Relaxed structures: Nb3Ge

A uniaxial stress strained Nb3Ge along [110]. Positive strain is tensile. The atoms and the rest of the lattice relaxed, so that the only stress is the imposed one.

Nb3Ge (Pm-3n), -1.5% uniaxial strain along [110], relaxed in r2SCAN (our DFT code) (doubtful: the cells may differ in a second way, such as a distortion that only some of them made, so their differences needn't come from the stated change):
{"group": "Cccm", "cell": {"a": 7.17, "b": 7.311, "c": 5.19}, "sites": [["Ge", "4e", 0.25, 0.25, 0], ["Nb", "4b", 0, 0.5, 0.25], ["Nb", "8l", 0.1302, 0.1252, 0.5]]}

Nb3Ge (Pm-3n), -1.5% uniaxial strain along [110], relaxed in PBEsol (our DFT code) (doubtful: the cells may differ in a second way, such as a distortion that only some of them made, so their differences needn't come from the stated change):
{"group": "Cccm", "cell": {"a": 7.111, "b": 7.264, "c": 5.139}, "sites": [["Ge", "4e", 0.25, 0.25, 0], ["Nb", "4b", 0, 0.5, 0.25], ["Nb", "8l", 0.1299, 0.1241, 0.5]]}

Nb3Ge (Pm-3n), -1.5% uniaxial strain along [110], relaxed in r2SCAN+SOC (our DFT code) (doubtful: the cells may differ in a second way, such as a distortion that only some of them made, so their differences needn't come from the stated change):
{"group": "Cccm", "cell": {"a": 7.171, "b": 7.321, "c": 5.182}, "sites": [["Ge", "4e", 0.25, 0.25, 0], ["Nb", "4b", 0, 0.5, 0.25], ["Nb", "8l", 0.1297, 0.1244, 0.5]]}

Nb3Ge (Pm-3n), -1.5% uniaxial strain along [110], relaxed in HSE06 (our DFT code) (doubtful: the cells may differ in a second way, such as a distortion that only some of them made, so their differences needn't come from the stated change):
{"group": "Cccm", "cell": {"a": 7.145, "b": 7.259, "c": 5.18}, "sites": [["Ge", "4e", 0.25, 0.25, 0], ["Nb", "4b", 0, 0.5, 0.25], ["Nb", "8l", 0.1289, 0.1283, 0.5]]}

Nb3Ge (Pm-3n), -0.75% uniaxial strain along [110], relaxed in r2SCAN (our DFT code) (doubtful: the cells may differ in a second way, such as a distortion that only some of them made, so their differences needn't come from the stated change):
{"group": "Cccm", "cell": {"a": 7.225, "b": 7.271, "c": 5.188}, "sites": [["Ge", "4e", 0.25, 0.25, 0], ["Nb", "4b", 0, 0.5, 0.25], ["Nb", "8l", 0.1291, 0.1267, 0.5]]}

Nb3Ge (Pm-3n), -0.75% uniaxial strain along [110], relaxed in PBEsol (our DFT code) (doubtful: the cells may differ in a second way, such as a distortion that only some of them made, so their differences needn't come from the stated change):
{"group": "Cccm", "cell": {"a": 7.165, "b": 7.235, "c": 5.13}, "sites": [["Ge", "4e", 0.25, 0.25, 0], ["Nb", "4b", 0, 0.5, 0.25], ["Nb", "8l", 0.1294, 0.1244, 0.5]]}

Nb3Ge (Pm-3n), -0.75% uniaxial strain along [110], relaxed in r2SCAN+SOC (our DFT code) (doubtful: the cells may differ in a second way, such as a distortion that only some of them made, so their differences needn't come from the stated change):
{"group": "Cccm", "cell": {"a": 7.225, "b": 7.292, "c": 5.174}, "sites": [["Ge", "4e", 0.25, 0.25, 0], ["Nb", "4b", 0, 0.5, 0.25], ["Nb", "8l", 0.1288, 0.1249, 0.5]]}

Nb3Ge (Pm-3n), -0.75% uniaxial strain along [110], relaxed in HSE06 (our DFT code) (doubtful: the cells may differ in a second way, such as a distortion that only some of them made, so their differences needn't come from the stated change):
{"group": "Cccm", "cell": {"a": 7.199, "b": 7.234, "c": 5.17}, "sites": [["Ge", "4e", 0.25, 0.25, 0], ["Nb", "4b", 0, 0.5, 0.25], ["Nb", "8l", 0.1287, 0.1281, 0.5]]}

Nb3Ge (Pm-3n), +0.75% uniaxial strain along [110], relaxed in r2SCAN (our DFT code) (doubtful: the cells may differ in a second way, such as a distortion that only some of them made, so their differences needn't come from the stated change):
{"group": "Cccm", "cell": {"a": 7.217, "b": 7.334, "c": 5.162}, "sites": [["Ge", "4e", 0.25, 0.25, 0], ["Nb", "4b", 0, 0.5, 0.25], ["Nb", "8l", 0.1295, 0.1233, 0.5]]}

Nb3Ge (Pm-3n), +0.75% uniaxial strain along [110], relaxed in PBEsol (our DFT code) (doubtful: the cells may differ in a second way, such as a distortion that only some of them made, so their differences needn't come from the stated change):
{"group": "Cccm", "cell": {"a": 7.168, "b": 7.273, "c": 5.114}, "sites": [["Ge", "4e", 0.25, 0.25, 0], ["Nb", "4b", 0, 0.5, 0.25], ["Nb", "8l", 0.129, 0.1231, 0.5]]}

Nb3Ge (Pm-3n), +0.75% uniaxial strain along [110], relaxed in r2SCAN+SOC (our DFT code) (doubtful: the cells may differ in a second way, such as a distortion that only some of them made, so their differences needn't come from the stated change):
{"group": "Cccm", "cell": {"a": 7.236, "b": 7.334, "c": 5.149}, "sites": [["Ge", "4e", 0.25, 0.25, 0], ["Nb", "4b", 0, 0.5, 0.25], ["Nb", "8l", 0.1282, 0.1224, 0.5]]}

Nb3Ge (Pm-3n), +0.75% uniaxial strain along [110], relaxed in HSE06 (our DFT code) (doubtful: the cells may differ in a second way, such as a distortion that only some of them made, so their differences needn't come from the stated change):
{"group": "Cccm", "cell": {"a": 7.188, "b": 7.308, "c": 5.152}, "sites": [["Ge", "4e", 0.25, 0.25, 0], ["Nb", "4b", 0, 0.5, 0.25], ["Nb", "8l", 0.1283, 0.1279, 0.5]]}

Nb3Ge (Pm-3n), +1.5% uniaxial strain along [110], relaxed in r2SCAN (our DFT code) (doubtful: the cells may differ in a second way, such as a distortion that only some of them made, so their differences needn't come from the stated change):
{"group": "Cccm", "cell": {"a": 7.218, "b": 7.389, "c": 5.137}, "sites": [["Ge", "4e", 0.25, 0.25, 0], ["Nb", "4b", 0, 0.5, 0.25], ["Nb", "8l", 0.1284, 0.121, 0.5]]}

Nb3Ge (Pm-3n), +1.5% uniaxial strain along [110], relaxed in PBEsol (our DFT code) (doubtful: the cells may differ in a second way, such as a distortion that only some of them made, so their differences needn't come from the stated change):
{"group": "Cccm", "cell": {"a": 7.163, "b": 7.328, "c": 5.093}, "sites": [["Ge", "4e", 0.25, 0.25, 0], ["Nb", "4b", 0, 0.5, 0.25], ["Nb", "8l", 0.1278, 0.1214, 0.5]]}

Nb3Ge (Pm-3n), +1.5% uniaxial strain along [110], relaxed in LDA (GPAW) (doubtful: the cells may differ in a second way, such as a distortion that only some of them made, so their differences needn't come from the stated change):
{"group": "Cccm", "cell": {"a": 7.1, "b": 7.262, "c": 5.048}, "sites": [["Ge", "4e", 0.25, 0.25, 0], ["Nb", "4b", 0, 0.5, 0.25], ["Nb", "8l", 0.1275, 0.1221, 0.5]]}

Nb3Ge (Pm-3n), +1.5% uniaxial strain along [110], relaxed in r2SCAN+SOC (our DFT code) (doubtful: the cells may differ in a second way, such as a distortion that only some of them made, so their differences needn't come from the stated change):
{"group": "Cccm", "cell": {"a": 7.22, "b": 7.389, "c": 5.136}, "sites": [["Ge", "4e", 0.25, 0.25, 0], ["Nb", "4b", 0, 0.5, 0.25], ["Nb", "8l", 0.1281, 0.1213, 0.5]]}

Nb3Ge (Pm-3n), +1.5% uniaxial strain along [110], relaxed in TM (VASP) (doubtful: the cells may differ in a second way, such as a distortion that only some of them made, so their differences needn't come from the stated change):
{"group": "Cccm", "cell": {"a": 7.186, "b": 7.355, "c": 5.114}, "sites": [["Ge", "4e", 0.25, 0.25, 0], ["Nb", "4b", 0, 0.5, 0.25], ["Nb", "8l", 0.128, 0.1217, 0.5]]}

Nb3Ge (Pm-3n), +1.5% uniaxial strain along [110], relaxed in HSE06 (our DFT code) (doubtful: the cells may differ in a second way, such as a distortion that only some of them made, so their differences needn't come from the stated change):
{"group": "Cccm", "cell": {"a": 7.24, "b": 7.362, "c": 5.079}, "sites": [["Ge", "4e", 0.25, 0.25, 0], ["Nb", "4b", 0, 0.5, 0.25], ["Nb", "8l", 0.1231, 0.1198, 0.5]]}

Nb3Ge (Pm-3n), +1.5% uniaxial strain along [110], other dimensions held, relaxed in r2SCAN (our DFT code) (doubtful: the cells may differ in a second way, such as a distortion that only some of them made, so their differences needn't come from the stated change):
{"group": "Cccm", "cell": {"a": 7.279, "b": 7.389, "c": 5.147}, "sites": [["Ge", "4e", 0.25, 0.25, 0], ["Nb", "4b", 0, 0.5, 0.25], ["Nb", "8l", 0.127, 0.1206, 0.5]]}

Nb3Ge (Pm-3n), +1.5% uniaxial strain along [110], other dimensions held, relaxed in PBEsol (our DFT code) (doubtful: the cells may differ in a second way, such as a distortion that only some of them made, so their differences needn't come from the stated change):
{"group": "Cccm", "cell": {"a": 7.219, "b": 7.328, "c": 5.105}, "sites": [["Ge", "4e", 0.25, 0.25, 0], ["Nb", "4b", 0, 0.5, 0.25], ["Nb", "8l", 0.1267, 0.1214, 0.5]]}

Nb3Ge (Pm-3n), +1.5% uniaxial strain along [110], other dimensions held, relaxed in r2SCAN+SOC (our DFT code) (doubtful: the cells may differ in a second way, such as a distortion that only some of them made, so their differences needn't come from the stated change):
{"group": "Cccm", "cell": {"a": 7.28, "b": 7.389, "c": 5.148}, "sites": [["Ge", "4e", 0.25, 0.25, 0], ["Nb", "4b", 0, 0.5, 0.25], ["Nb", "8l", 0.1268, 0.1212, 0.5]]}

Nb3Ge (Pm-3n), +1.5% uniaxial strain along [110], other dimensions held, relaxed in HSE06 (our DFT code) (doubtful: the cells may differ in a second way, such as a distortion that only some of them made, so their differences needn't come from the stated change):
{"group": "Cccm", "cell": {"a": 7.254, "b": 7.362, "c": 5.129}, "sites": [["Ge", "4e", 0.25, 0.25, 0], ["Nb", "4b", 0, 0.5, 0.25], ["Nb", "8l", 0.1232, 0.1203, 0.5]]}
